Mg2V4CN (P-3m1)

Mg2V4CN was modelled from Mg2Ti4CN (P-3m1) by replacing Ti by V.

Method
Structure relaxed by r2SCAN in our DFT code. Relaxed separately: the hybrid HSE06 (our DFT code).

Computing times, on virtual CPUs of a shared AMD EPYC server
Method | k-points | One run
r2SCAN (our DFT code) | 14×14×3 | 47 s on 1 CPU
SCAN (VASP) | 14×14×3 | not given
mBEEF (VASP) | 14×14×3 | not given
HSE06 (our DFT code) | 11×11×3 | 32 s on 4 CPUs
HSE12s (our DFT code) | 11×11×3 | 36 s on 4 CPUs
PBEsol+DMFT (w2dynamics) | 16×16×4 | not given
One run is the wall time to compute the 8-atom cell from scratch, at fixed geometry with those k-points, plus any analysis of its bands, orbitals and charges, which differs between methods. DMFT's k-points and times are for primitive cells, which can have fewer atoms, and one run covers its bands and all the iterations of its loop.

The formation energy's elemental references include diamond-cubic C. The resistivity is only the part that phonons cause in a perfect, ordered crystal, by the Boltzmann equation with harmonic phonons and no thermal expansion. In tests, half of 74 compounds measured 1.1 to 2 times r2SCAN's value, or 1.2 to 2.1 times PBEsol's, in part from their defects. A quarter measured more, carbides often several times as much, and a few about a third less than was computed. The mean over directions is the inverse of the mean conductivity, and is near a polycrystal's value. HSE06 tends to make a metal's bands too wide and its moments too large, so a GGA is often nearer to measurement.

Properties
Property | r2SCAN | HSE06
Formation energy (eV/atom) | −0.479 | −0.464
Volume per atom (Å³) | 12.99 | 12.72
Resistivity from phonons at 300 K (mean over directions), in μΩ cm | 47.1 | n/a

It has no band gap in r2SCAN, and the states at the Fermi level are mainly V d. It has none in HSE06 or HSE12s either. Dynamical mean-field theory (PBEsol+DMFT in w2dynamics; U = 5.8 eV and J = 0.64 eV on V d; a static U of 6 eV on N p) describes the paramagnet at 600 K. Such results depend on U and J, and some true Mott insulators stay metals. The paramagnet is a Fermi liquid. It has a mass enhancement of 1.3 and no large unscreened d moment.

Stability
At 0 K, r2SCAN finds no imaginary vibration in a supercell of 400 atoms.

Structure
The crystal is trigonal (P-3m1). Its primitive cell in JSON:
{"lattice_angstrom": [[2.9318, 0.0, 0.0], [-1.4659, 2.539, 0.0], [0.0, 0.0, 13.9559]], "species": ["C", "N", "Mg", "Mg", "V", "V", "V", "V"], "fractional": [[0.0, 0.0, 0.0], [0.0, 0.0, 0.5], [0.3333, 0.6667, 0.2526], [0.6667, 0.3333, 0.7474], [0.3333, 0.6667, 0.575], [0.6667, 0.3333, 0.425], [0.3333, 0.6667, 0.9227], [0.6667, 0.3333, 0.0773]]}